Relaxed structures: BiTaO4

The amount of Fe in BiTaO4 was varied, by putting it in place of one Ta atom (site 2 of 2) in cells of 48 and 24 atoms. In each cell the atoms and the lattice relaxed.

Fe substituting for Ta (site 2 of 2) in BiTaO4 (P-1), 12.5% Fe, spin-polarized, relaxed in HSE06:
48
Lattice="5.0876 7.606 -0.0403 5.5845 1.6713 -7.6081 -5.5346 1.7034 -7.5721" pbc="T T T"
O 2.187 6.334 -13.133
O 5.54 9.61 -12.745
O 2.697 9.094 -12.434
Bi 1.163 4 -12.276
O 6.437 7.518 -11.083
O 0.907 7.579 -10.972
Bi 3.977 8.679 -10.522
O 2.508 3.528 -10.377
O -0.356 3.082 -10.05
Ta -1.493 4.746 -9.897
Ta 3.942 4.754 -9.926
O 2.864 6.291 -9.648
O 5.674 5.532 -9.275
O 0.189 5.705 -9.274
Fe 1.234 7.116 -9.068
Ta 6.82 7.008 -9.037
O 2.365 8.731 -9.004
O 8.017 8.775 -8.986
O 5.449 8.388 -8.752
O -0.099 8.306 -8.733
Bi -4.126 2.834 -8.558
Bi 1.501 2.801 -8.513
O -1.982 4.197 -7.988
O 3.558 4.15 -8.008
O 1.584 6.87 -7.384
O 7.154 6.777 -7.202
Bi 3.615 8.15 -6.755
Bi 9.253 8.13 -6.692
O -0.287 2.599 -6.473
O 5.268 2.567 -6.509
O -2.853 2.183 -6.222
O 2.702 2.156 -6.226
Ta 3.891 3.933 -6.137
Ta -1.671 3.954 -6.121
O -0.584 5.494 -5.972
O 5.009 5.431 -5.936
O 2.139 4.662 -5.636
Ta 1.1 6.265 -5.258
Ta 6.683 6.264 -5.213
O 5.503 7.9 -5.127
O 2.647 7.367 -4.959
Bi 1.11 2.285 -4.683
O 4.265 3.443 -4.177
O -1.282 3.465 -4.155
Bi 4.011 6.977 -2.942
O 2.501 1.913 -2.746
O -0.376 1.351 -2.449
O 2.946 4.641 -2.058

Fe substituting for Ta (site 2 of 2) in BiTaO4 (P-1), 12.5% Fe, spin-polarized, relaxed in r2SCAN:
48
Lattice="5.0911 7.5987 -0.0549 5.5844 1.6871 -7.5711 -5.5518 1.7254 -7.5467" pbc="T T T"
O 2.164 6.359 -13.086
O 5.519 9.641 -12.691
O 2.689 9.128 -12.391
Bi 1.149 4.042 -12.189
O 6.413 7.545 -11.047
O 0.9 7.601 -10.928
Bi 3.985 8.683 -10.535
O 2.495 3.54 -10.354
O -0.365 3.096 -10.02
Ta 3.927 4.759 -9.876
Ta -1.501 4.762 -9.847
O 2.837 6.305 -9.613
O 5.667 5.543 -9.24
O 0.166 5.711 -9.246
Ta 6.815 7.023 -9.026
Fe 1.231 7.143 -9.047
O 2.376 8.741 -8.962
O 8.022 8.791 -8.955
O -0.104 8.331 -8.692
O 5.443 8.401 -8.695
Bi -4.147 2.849 -8.491
Bi 1.472 2.818 -8.433
O -2.02 4.22 -7.973
O 3.538 4.177 -7.979
O 1.578 6.875 -7.326
O 7.163 6.778 -7.18
Bi 3.621 8.158 -6.769
Bi 9.272 8.136 -6.712
O -0.305 2.614 -6.485
O 5.271 2.586 -6.523
O -2.877 2.197 -6.213
O 2.692 2.166 -6.208
Ta 3.894 3.944 -6.102
Ta -1.678 3.966 -6.093
O -0.598 5.517 -5.977
O 5.002 5.459 -5.922
O 2.135 4.669 -5.605
Ta 1.102 6.292 -5.279
Ta 6.692 6.279 -5.209
O 5.507 7.913 -5.099
O 2.649 7.389 -4.914
Bi 1.121 2.308 -4.611
O 4.28 3.442 -4.173
O -1.29 3.492 -4.151
Bi 4.009 6.974 -2.979
O 2.501 1.899 -2.763
O -0.389 1.366 -2.457
O 2.944 4.642 -2.083

Fe substituting for Ta (site 2 of 2) in BiTaO4 (P-1), 25% Fe, spin-polarized, relaxed in HSE06:
24
Lattice="5.4334 0.012 -0.0435 -0.4232 7.624 0.0823 -0.0681 -1.5883 7.5238" pbc="T T T"
O 1.658 5.121 0.541
O 5.117 1.024 0.943
Bi 3.703 6.569 0.897
O 2.635 0.565 1.354
Ta 3.744 2.326 1.413
O 4.853 3.863 1.571
O 2.034 2.956 2.19
Ta 1.066 4.672 2.302
O 0.082 6.362 2.404
Bi 1.09 0.745 2.899
O 2.725 5.47 3.142
O 4.235 1.809 3.333
O 0.257 4.367 4.2
O 2.411 0.337 4.734
Bi 3.887 5.225 4.837
O 4.987 -0.402 4.979
Ta 3.928 1.506 5.184
O 2.983 3.213 5.3
O 0.215 2.02 5.913
Fe 1.145 3.708 6.178
O 2.324 5.5 6.22
Bi 1.343 -0.377 6.506
O -0.365 4.95 6.63
O 3.25 1.044 7.081

Fe substituting for Ta (site 2 of 2) in BiTaO4 (P-1), 25% Fe, spin-polarized, relaxed in PBEsol:
24
Lattice="5.4313 0.0111 -0.0369 -0.4241 7.5972 0.0997 -0.0588 -1.5647 7.4969" pbc="T T T"
O 1.683 5.102 0.533
O 5.132 1.053 0.926
Bi 3.65 6.496 0.905
O 2.629 0.558 1.342
Ta 3.745 2.321 1.424
O 4.817 3.901 1.545
O 2.009 2.929 2.198
Ta 1.043 4.651 2.329
O 0.051 6.333 2.432
Bi 1.067 0.752 2.933
O 2.716 5.502 3.073
O 4.261 1.846 3.324
O 0.325 4.305 4.194
O 2.434 0.328 4.709
Bi 3.899 5.224 4.813
O 5.019 -0.34 4.962
Ta 3.923 1.496 5.191
O 2.978 3.214 5.286
O 0.233 2.022 5.925
Fe 1.16 3.682 6.178
O 2.347 5.49 6.255
Bi 1.328 -0.39 6.557
O -0.303 4.969 6.622
O 3.234 1.079 7.061

Fe substituting for Ta (site 2 of 2) in BiTaO4 (P-1), 25% Fe, spin-polarized, relaxed in r2SCAN:
24
Lattice="5.4462 0.0136 -0.041 -0.422 7.6196 0.08 -0.0651 -1.5895 7.5239" pbc="T T T"
O 1.671 5.12 0.531
O 5.133 1.037 0.934
Bi 3.69 6.542 0.892
O 2.64 0.557 1.352
Ta 3.757 2.327 1.414
O 4.851 3.883 1.558
O 2.032 2.95 2.188
Ta 1.062 4.666 2.307
O 0.072 6.355 2.418
Bi 1.089 0.745 2.922
O 2.729 5.493 3.11
O 4.25 1.823 3.332
O 0.293 4.334 4.194
O 2.428 0.321 4.73
Bi 3.905 5.223 4.824
O 5.014 -0.381 4.976
Ta 3.935 1.495 5.189
O 2.987 3.208 5.296
O 0.217 2.014 5.924
Fe 1.155 3.691 6.175
O 2.345 5.5 6.24
Bi 1.338 -0.391 6.541
O -0.335 4.957 6.627
O 3.25 1.054 7.081
